Crystal record: Pd9AlIn2 (Immm)

Pd9AlIn2 was modelled from Pd3In (I4/mmm) by replacing 33.3% of the In by Al in an ordered pattern.

r2SCAN: meta-GGA DFT (our DFT code), gave the structure
HSE06: hybrid DFT (our DFT code), relaxed for itself
PBEsol: plane-wave DFT (our DFT code), relaxed for itself
PET-MAD-S 1.6: machine-learned potential, relaxed for itself

Computing times, on virtual CPUs of a shared AMD EPYC server
Method | k-points | One run
r2SCAN (our DFT code) | 8×8×8 | 85 s on 2 CPUs
PBEsol (our DFT code) | 8×8×8 | 1.7 min on 1 CPU
r2SCAN+rVV10 (our DFT code) | 8×8×8 | 53 s on 2 CPUs
r2SCAN-L (VASP) | 8×8×8 | not given
HSE06 (our DFT code) | 8×8×8 | 71 s on 16 CPUs
PET-MAD-S 1.6 | n/a | under 1 s on 1 CPU
One run is the wall time to compute the 12-atom cell from scratch, at fixed geometry with those k-points, plus any analysis of its bands, orbitals and charges, which differs between methods.

HSE06 tends to make a metal's bands too wide and its moments too large, so a GGA is often nearer to measurement. The density of states is a broadened average over interpolated bands, and can be 20% or more from the value at the Fermi level itself.

data_Pd9AlIn2
_symmetry_space_group_name_H-M 'Immm'
_symmetry_Int_Tables_number 71
_cell_length_a 4.13
_cell_length_b 7.298
_cell_length_c 12.356
_cell_angle_alpha 90
_cell_angle_beta 90
_cell_angle_gamma 90
loop_
_atom_site_label
_atom_site_fract_x
_atom_site_fract_y
_atom_site_fract_z
Pd1 0 0 0
Pd2 0 0 0.3254
Pd3 0 0.226 0.5
Pd4 0 0.2609 0.1619
Al1 0 0.5 0
In1 0.5 0 0.1609

Property | r2SCAN | HSE06 | PBEsol | PET-MAD-S 1.6
Formation energy (eV/atom) | −0.541 | −0.688 | −0.516 | −0.550
Volume per atom (Å³) | 15.52 | 15.55 | 15.21 | 15.53
Bulk modulus (GPa) | n/a | n/a | 178 | 143
Density of states within 0.4 eV of E_F (states/eV per atom) | 0.45 | 0.28 | 0.56 | n/a
Shear modulus (GPa) | n/a | n/a | 50 | 49
Debye temperature from elasticity (K) | n/a | n/a | 289 | 284

It has no band gap in r2SCAN, and the states at the Fermi level are mainly Pd d. It has none in HSE06 either.

At 0 K, r2SCAN finds no imaginary vibration at the zone centre.